Relaxed structures: AuCu3Sn4

In AuCu3Sn4, every Cu atom was replaced by Co, Pd or Ag. Each began in the structure of AuCu3Sn4, and the atoms and the lattice relaxed within its symmetry.

AuCo3Sn4 (C2/m), relaxed in PBE (CP2K):
{"group": "C2/m", "cell": {"a": 12.695, "b": 4.061, "c": 7.017, "beta": 123.17}, "sites": [["Au", "2d", 0, 0.5, 0.5], ["Co", "2a", 0, 0, 0], ["Co", "4i", 0.2493, 0, 0.2624], ["Sn", "4i", 0.127, 0.5, 0.2741], ["Sn", "4i", 0.1393, 0, 0.8228]]}

AuPd3Sn4 (C2/m), relaxed in PBEsol (VASP):
{"group": "C2/m", "cell": {"a": 13.15, "b": 4.106, "c": 7.16, "beta": 122.82}, "sites": [["Au", "2d", 0, 0.5, 0.5], ["Pd", "2a", 0, 0, 0], ["Pd", "4i", 0.2473, 0.5, 0.7408], ["Sn", "4i", 0.1261, 0.5, 0.2838], ["Sn", "4i", 0.1312, 0, 0.8087]]}

AuPd3Sn4 (C2/m), relaxed in PBE (CP2K):
{"group": "C2/m", "cell": {"a": 13.479, "b": 4.201, "c": 7.332, "beta": 122.8}, "sites": [["Au", "2d", 0, 0.5, 0.5], ["Pd", "2a", 0, 0, 0], ["Pd", "4i", 0.2469, 0.5, 0.7411], ["Sn", "4i", 0.1262, 0.5, 0.2841], ["Sn", "4i", 0.1302, 0, 0.8078]]}

AuAg3Sn4 (C2/m), relaxed in PBEsol (VASP):
{"group": "C2/m", "cell": {"a": 13.37, "b": 4.327, "c": 7.511, "beta": 124.17}, "sites": [["Ag", "2a", 0, 0, 0], ["Ag", "4i", 0.2477, 0, 0.2474], ["Au", "2d", 0, 0.5, 0.5], ["Sn", "4i", 0.1208, 0, 0.7859], ["Sn", "4i", 0.1233, 0.5, 0.2928]]}

AuAg3Sn4 (C2/m), relaxed in PBE (CP2K):
{"group": "C2/m", "cell": {"a": 13.714, "b": 4.43, "c": 7.73, "beta": 124.3}, "sites": [["Ag", "2a", 0, 0, 0], ["Ag", "4i", 0.2476, 0, 0.2488], ["Au", "2d", 0, 0.5, 0.5], ["Sn", "4i", 0.1189, 0, 0.4538], ["Sn", "4i", 0.1231, 0.5, 0.9517]]}

AuAg3Sn4 (C2/m), held on the lattice of AuCu3Sn4, relaxed in PBEsol (VASP):
{"group": "C2/m", "cell": {"a": 12.503, "b": 4.196, "c": 7.222, "beta": 125.13}, "sites": [["Ag", "2a", 0, 0, 0], ["Ag", "4i", 0.2478, 0, 0.2458], ["Au", "2d", 0, 0.5, 0.5], ["Sn", "4i", 0.1234, 0.5, 0.9576], ["Sn", "4i", 0.1246, 0, 0.4594]]}

AuAg3Sn4 (C2/m), held on the lattice of AuCu3Sn4, relaxed in PBE (CP2K):
{"group": "C2/m", "cell": {"a": 12.81, "b": 4.301, "c": 7.419, "beta": 125.35}, "sites": [["Ag", "2a", 0, 0, 0], ["Ag", "4i", 0.2478, 0, 0.2468], ["Au", "2d", 0, 0.5, 0.5], ["Sn", "4i", 0.1232, 0, 0.4581], ["Sn", "4i", 0.1235, 0.5, 0.9566]]}
